Ni2As (P-62m)

Ni2As was built from Ru2P (P-62m; itself made from Fe2P by substitution) by replacing Ru by Ni, then replacing P by As.

Method
Structure relaxed by PBEsol in the program Quantum ESPRESSO. Relaxed separately: the machine-learned potential MACE-MPA-0 and PW91 (VASP).

Computing times, on virtual CPUs of a shared server
Method | k-points | One run
PBEsol (Quantum ESPRESSO) | 7×7×10 | 84 s on 6 CPUs
PW91 (VASP) | 7×7×10 | not given
r2SCAN (VASP) | 7×7×10 | not given
MACE-MPA-0 | n/a | under 1 s on 1 CPU
One run is the wall time to compute the 9-atom cell from scratch, at fixed geometry with those k-points, plus any analysis of its bands, orbitals and charges, which differs between methods.

The density of states is a broadened average over interpolated bands, and can be 20% or more from the value at the Fermi level itself. The properties listed below are for a state with no moment on Ni.

Structure
The crystal is hexagonal (P-62m). Its primitive cell in extended XYZ format, in Å:
9
Lattice="6.0549 0 0 -3.0275 5.2437 0 0 0 3.4406" pbc="T T T"
As 3.027 1.748 0
As 0 3.496 0
As 0 0 1.72
Ni 3.627 0 1.72
Ni 1.214 2.103 1.72
Ni -1.813 3.141 1.72
Ni -0.78 1.352 0
Ni 2.247 3.892 0
Ni 1.561 0 0

Properties
Property | Method and value
Formation energy (eV/atom) | PBEsol gives −0.233, MACE-MPA-0 gives −0.222, PW91 gives −0.232
Volume per atom (Å³) | PBEsol gives 12.14, MACE-MPA-0 gives 12.63, PW91 gives 12.70
Bulk modulus (GPa) | MACE-MPA-0 gives 155
Density of states within 0.4 eV of E_F (states/eV per atom) | PBEsol gives 0.58, PW91 gives 0.61

It has no band gap in PBEsol, and the states at the Fermi level are mainly Ni d. In VASP, PBEsol gives a formation energy of −0.275 eV/atom.

Stability
At 0 K, MACE-MPA-0 finds it unstable, with imaginary vibration in a supercell of 18 atoms (down to 62i cm⁻¹).